Relaxed structures: VSe2

In a sheet of strained VSe2, one V atom in 12 was replaced by Al, Ti or Sb. All runs used one cell of 36 atoms, in which the atoms relaxed at a fixed lattice.

A sheet of VSe2, under +1.6% of biaxial strain in its plane, spin-polarized, relaxed in PBEsol:
36
Lattice="0 11.4782 0 -9.9405 -5.7391 0 0 0 16.1472" pbc="T T F"
Se -6.627 -3.826 6.514
Se -8.284 -0.957 6.514
Se -4.97 -0.957 6.514
Se -1.657 -0.957 6.514
Se -6.627 1.913 6.514
Se -3.313 1.913 6.514
Se 0 1.913 6.514
Se -8.284 4.783 6.514
Se -4.97 4.783 6.514
Se -1.657 4.783 6.514
Se -3.313 7.652 6.514
Se 0 7.652 6.514
V -8.284 -2.87 8.074
V -4.97 -2.87 8.074
V -6.627 0 8.074
V -3.313 0 8.074
V 0 0 8.074
V -8.284 2.87 8.074
V -4.97 2.87 8.074
V -1.657 2.87 8.074
V -6.627 5.739 8.074
V -3.313 5.739 8.074
V 0 5.739 8.074
V -1.657 8.609 8.074
Se -8.284 -4.783 9.633
Se -6.627 -1.913 9.633
Se -3.313 -1.913 9.633
Se -8.284 0.957 9.633
Se -4.97 0.957 9.633
Se -1.657 0.957 9.633
Se -6.627 3.826 9.633
Se -3.313 3.826 9.633
Se 0 3.826 9.633
Se -4.97 6.696 9.633
Se -1.657 6.696 9.633
Se 0 9.565 9.633

Al substituting for V in a sheet of VSe2, under +1.6% of biaxial strain in its plane, 1 in 12, spin-polarized, not the ground state, relaxed in PBEsol:
36
Lattice="0 11.4782 0 -9.9405 -5.7391 0 0 0 16.1472" pbc="T T F"
Se -6.621 -3.823 6.518
Se -4.997 -0.972 6.483
Se -8.284 -0.926 6.483
Se -6.6 1.898 6.483
Se -3.32 1.917 6.518
Se -4.944 4.767 6.483
Se -1.657 4.813 6.483
Se -3.34 7.637 6.483
Se 0 7.645 6.518
Se -1.715 -0.99 6.569
Se 0 1.98 6.569
Se -8.225 4.749 6.569
V -4.97 -2.87 8.074
V -8.216 -2.752 8.074
V -6.627 0 8.074
V -3.45 0 8.074
Al 0 0 8.074
V -8.216 2.752 8.074
V -4.97 2.87 8.074
V -1.725 2.988 8.074
V -6.491 5.739 8.074
V -3.313 5.739 8.074
V 0 5.739 8.074
V -1.725 8.491 8.074
Se -8.225 -4.749 9.578
Se -3.32 -1.917 9.629
Se -1.715 0.99 9.578
Se -6.621 3.823 9.629
Se 0 3.833 9.629
Se 0 9.498 9.578
Se -6.6 -1.898 9.664
Se -8.284 0.926 9.664
Se -4.997 0.972 9.664
Se -3.34 3.841 9.664
Se -4.944 6.711 9.664
Se -1.657 6.665 9.664

Ti substituting for V in a sheet of VSe2, under +1.6% of biaxial strain in its plane, 1 in 12, spin-polarized, not the ground state, relaxed in PBEsol:
36
Lattice="0 11.4782 0 -9.9405 -5.7391 0 0 0 16.1472" pbc="T T F"
Se -6.619 -3.821 6.518
Se -4.987 -0.963 6.494
Se -1.706 -0.985 6.53
Se -8.281 -0.939 6.494
Se -6.613 1.902 6.494
Se -3.322 1.918 6.518
Se 0 1.97 6.53
Se -8.235 4.754 6.53
Se -4.953 4.776 6.494
Se -1.659 4.801 6.494
Se -3.328 7.641 6.494
Se 0 7.643 6.518
V -4.97 -2.87 8.074
V -8.238 -2.79 8.074
V -6.627 0 8.074
V -3.405 0 8.074
Ti 0 0 8.074
V -8.238 2.79 8.074
V -4.97 2.87 8.074
V -1.703 2.949 8.074
V -6.535 5.739 8.074
V -3.313 5.739 8.074
V 0 5.739 8.074
V -1.703 8.529 8.074
Se -8.235 -4.754 9.618
Se -3.322 -1.918 9.629
Se -1.706 0.985 9.618
Se -6.619 3.821 9.629
Se 0 3.836 9.629
Se 0 9.509 9.618
Se -6.613 -1.902 9.653
Se -8.281 0.939 9.653
Se -4.987 0.963 9.653
Se -3.328 3.837 9.653
Se -4.953 6.702 9.653
Se -1.659 6.678 9.653

Sb substituting for V in a sheet of VSe2, under +1.6% of biaxial strain in its plane, 1 in 12, spin-polarized, not the ground state, relaxed in PBEsol:
36
Lattice="0 11.4782 0 -9.9405 -5.7391 0 0 0 16.1472" pbc="T T F"
Se -6.617 -3.82 6.528
Se -5.034 -0.983 6.455
Se -8.275 -0.888 6.455
Se -6.572 1.871 6.455
Se -3.324 1.919 6.528
Se -4.906 4.756 6.455
Se -1.666 4.851 6.455
Se -3.368 7.61 6.455
Se 0 7.64 6.528
Se -1.839 -1.062 6.562
Se 0 2.124 6.562
Se -8.101 4.677 6.562
V -4.97 -2.87 8.074
V -8.154 -2.645 8.074
V -6.627 0 8.074
V -3.573 0 8.074
Sb 0 0 8.074
V -8.154 2.645 8.074
V -4.97 2.87 8.074
V -1.786 3.094 8.074
V -6.368 5.739 8.074
V -3.313 5.739 8.074
V 0 5.739 8.074
V -1.786 8.384 8.074
Se -8.101 -4.677 9.585
Se -3.324 -1.919 9.619
Se -1.839 1.062 9.585
Se -6.617 3.82 9.619
Se 0 3.838 9.619
Se 0 9.355 9.585
Se -6.572 -1.871 9.693
Se -8.275 0.888 9.693
Se -5.034 0.983 9.693
Se -3.368 3.868 9.693
Se -1.666 6.627 9.693
Se -4.906 6.722 9.693
